Hexagonal Ag8CrO6 from first principles

The starting structure is that of Na8CoO6 (P63cm), with Co replaced by Cr, and Na replaced by Ag.

Method
VASP relaxed the atoms and the lattice in PBE+U, with PBE PAW potentials (O, Cr_pv, Ag), a 520 eV cutoff, Gaussian smearing of 0.05 eV, U = 3.7 eV on Cr d and 5×5×2 k-points along the computed cell's own vectors. r2SCAN was run once at that geometry, with no U, from the same starting spins. Its potential for Cr has the 3p shell in the core. The spins are collinear and spin–orbit coupling is left out, so no moment has an orbital part. An atom's moment is the part within a sphere round it, so the atoms' moments needn't add up to the cell's. In a test, such moments on V to Ni lay typically 0.2 to 0.4 μB from measured ordered moments. In a test, a search of spin orders like the one below ended with antiparallel spins for three in four known antiferromagnets, and with parallel ones for seven in eight ferromagnets.

Computing times, on virtual CPUs of a shared server
Method | k-points | Work | Runs | Total CPU time
PBE+U (VASP) | 5×5×2 | 1 cell of 30 atoms, relaxed | 5 | 8.2 h
r2SCAN (VASP) | 5×5×2 | 1 cell of 30 atoms, fixed geometry | 1 | 2.7 h
A total includes any relaxation, mostly from another method's geometry, and further runs for band edges, spin states, other properties or references, whose cells and meshes can differ.

A machine-learned potential finds that the relaxed structure, once disturbed, distorts and gains about 36 meV per atom or more. The atoms moved far, or the cell changed much in shape, as it relaxed. So its bonds may not be those of the starting structure. In a metal, r2SCAN tends to overstate moments. The PBE+U formation energy is against the pure elements, each relaxed by the same method but with no U on Cr. It includes the fitted corrections of Wang et al. (2021) that the Materials Project uses: −0.687 eV for each O and −1.999 eV for each Cr. In a test on known compounds, such values lay typically 0.05 eV per atom from measured enthalpies, and over 0.18 in one case of ten. It doesn't show whether the crystal is stable against other compounds.

Structure
The crystal is hexagonal (P63cm). Its 30-atom cell in POSCAR format:
Ag8CrO6
1.0
5.6037 0 0
-2.8019 4.853 0
0 0 17.0685
O Cr Ag
12 2 16
Direct
0.6958 0.6958 0.4202
0.3042 0.3042 0.9202
0.6667 0.3333 0.7136
0 0 0.5574
0 0 0.0574
0.6667 0.3333 0.2136
0.3042 0 0.4202
0 0.6958 0.9202
0.6958 0 0.9202
0.3333 0.6667 0.2136
0.3333 0.6667 0.7136
0 0.3042 0.4202
0 0 0.4493
0 0 0.9493
0.6834 0.6834 0.2912
0.6535 0.6535 0.6277
0.3465 0.3465 0.1277
0.3166 0.3166 0.7912
0.6667 0.3333 0.9971
0.6667 0.3333 0.4971
0.3166 0 0.2912
0.3465 0 0.6277
0.6535 0 0.1277
0 0.6834 0.7912
0.6834 0 0.7912
0 0.6535 0.1277
0.3333 0.6667 0.4971
0.3333 0.6667 0.9971
0 0.3465 0.6277
0 0.3166 0.2912

Spin moments in μB, in the same order of atoms:
PBE+U: −0.07 −0.07 −0.07 −0.06 −0.06 −0.07 −0.07 −0.07 −0.07 −0.07 −0.07 −0.07 1.91 1.91 −0.03 −0.01 −0.01 −0.03 0.00 0.00 −0.03 −0.01 −0.01 −0.03 −0.03 −0.01 0.00 0.00 −0.01 −0.03
r2SCAN: −0.05 −0.05 −0.01 −0.05 −0.05 −0.01 −0.05 −0.05 −0.05 −0.01 −0.01 −0.05 1.54 1.54 −0.01 0.00 0.00 −0.01 0.01 0.01 −0.01 0.00 0.00 −0.01 −0.01 0.00 0.01 0.01 0.00 −0.01

Results
Net spin moment of the 30-atom cell: PBE+U gives 2.89 μB, r2SCAN gives 2.87 μB
Formation energy: PBE+U gives −0.546 eV/atom
Volume: PBE+U gives 15.47 Å³ per atom

In PBE+U the state given has parallel spins, and no gap or one of under 0.1 eV. Its spins started with sizes of 4 μB on Cr. The crystal was first relaxed from a start with parallel spins, and one other pattern of signs was then tried at that geometry. The first state is the one given. The other had antiparallel spins that cancel, and lay 2 meV per atom of Cr above it. So small a difference leaves the true order open. The relaxation kept the symmetry of the atoms and their starting spins. Any distortions of under 0.02 Å were then averaged out.